Relaxed structures: CuInHfO4

One point defect at a time was put into CuInHfO4: O vacancy (next to 2 Cu and 1 Hf); Hf vacancy. The perfect cell has 28 atoms. Its lattice was held, and the atoms relaxed.

A neutral O vacancy (next to 2 Cu and 1 Hf) in CuInHfO4 (Pmc21), 28-atom cell, relaxed in r2SCAN:
27
Lattice="3.2285 0 5.4834 -3.2285 0 5.4834 0 -10.0177 0" pbc="T T T"
Hf 0 -2.488 0.18
O 0 -0.382 1.064
O 0 -5.568 2.05
Hf 0 -7.364 2.745
O 0 -9.529 3.736
O -1.575 -7.344 4.199
O 1.575 -7.344 4.199
O -1.603 -1.662 4.521
O 1.603 -1.662 4.521
Cu -1.784 -5.416 4.556
Cu 1.784 -5.416 4.556
O 0 -4.39 4.956
In -1.586 -9.289 5.324
In 1.586 -9.289 5.324
Hf 0 -2.607 5.632
O 0 -0.419 6.565
O -1.607 -2.659 6.992
O 1.607 -2.659 6.992
O -1.578 -8.175 7.158
O 1.578 -8.175 7.158
Cu -1.242 -5.065 7.507
Cu 1.242 -5.065 7.507
In -1.612 -0.738 8.091
In 1.612 -0.738 8.091
Hf 0 -7.408 8.347
O 0 -9.47 9.257
O 0 -4.206 10.365

A neutral O vacancy (next to 2 Cu and 1 Hf) in CuInHfO4 (Pmc21), 28-atom cell, relaxed in PBEsol:
27
Lattice="3.2371 0 5.4567 -3.2371 0 5.4567 0 -9.9054 0" pbc="T T T"
Hf 0 -2.501 0.21
O 0 -0.424 1.104
O 0 -5.467 1.96
Hf 0 -7.239 2.732
O 0 -9.405 3.742
O -1.577 -7.231 4.169
O 1.577 -7.231 4.169
Cu -1.766 -5.319 4.475
Cu 1.766 -5.319 4.475
O -1.603 -1.649 4.552
O 1.603 -1.649 4.552
O 0 -4.37 4.861
In -1.587 -9.188 5.314
In 1.587 -9.188 5.314
Hf 0 -2.62 5.643
O 0 -0.467 6.589
O -1.614 -2.72 6.983
O 1.614 -2.72 6.983
O -1.58 -8.069 7.13
O 1.58 -8.069 7.13
Cu -1.263 -4.941 7.431
Cu 1.263 -4.941 7.431
In -1.62 -0.75 8.08
In 1.62 -0.75 8.08
Hf 0 -7.303 8.311
O 0 -9.338 9.245
O 0 -4.149 10.188

A neutral Hf vacancy in CuInHfO4 (Pmc21), 28-atom cell, relaxed in r2SCAN:
27
Lattice="3.2285 0 5.4834 -3.2285 0 5.4834 0 -10.0177 0" pbc="T T T"
Hf 0 -2.336 0.131
O 0 -5.939 1.445
O 0 -1.016 1.688
In -1.646 -0.506 2.838
In 1.646 -0.506 2.838
Hf 0 -7.39 2.861
O 0 -9.259 4.197
O -1.39 -6.927 4.291
O 1.39 -6.927 4.291
Cu -1.859 -5.145 4.3
Cu 1.859 -5.145 4.3
O 0 -4.368 4.48
O -1.532 -1.654 4.575
O 1.532 -1.654 4.575
In -1.647 -8.647 5.397
In 1.647 -8.647 5.397
Hf 0 -2.645 5.601
O -1.688 -3.32 6.616
O 1.688 -3.32 6.616
Cu -1.579 -5.127 7.084
Cu 1.579 -5.127 7.084
O 0 -1.041 7.091
O -1.776 -8.563 7.398
O 1.776 -8.563 7.398
O 0 -5.601 7.596
O 0 -9.507 9.818
O 0 -3.938 9.79

A neutral Hf vacancy in CuInHfO4 (Pmc21), 28-atom cell, relaxed in PBEsol:
27
Lattice="3.2371 0 5.4567 -3.2371 0 5.4567 0 -9.9054 0" pbc="T T T"
O 0 -0.878 1.533
O 0 -5.743 1.557
Hf 0 -7.279 2.883
O 0 -9.213 4.139
O -1.414 -6.943 4.319
O 1.414 -6.943 4.319
Cu -1.886 -5.177 4.381
Cu 1.886 -5.177 4.381
O -1.494 -1.745 4.389
O 1.494 -1.745 4.389
O 0 -4.439 4.522
In -1.63 -8.693 5.397
In 1.63 -8.693 5.397
Hf 0 -2.675 5.518
O -1.705 -3.121 6.601
O 1.705 -3.121 6.601
O 0 -0.861 6.869
Cu -1.606 -4.918 7.138
Cu 1.606 -4.918 7.138
O -1.773 -8.418 7.385
O 1.773 -8.418 7.385
O 0 -5.374 7.604
In -1.591 -0.519 8.189
In 1.591 -0.519 8.189
O 0 -9.645 9.851
O 0 -3.961 9.868
Hf 0 -2.19 10.897
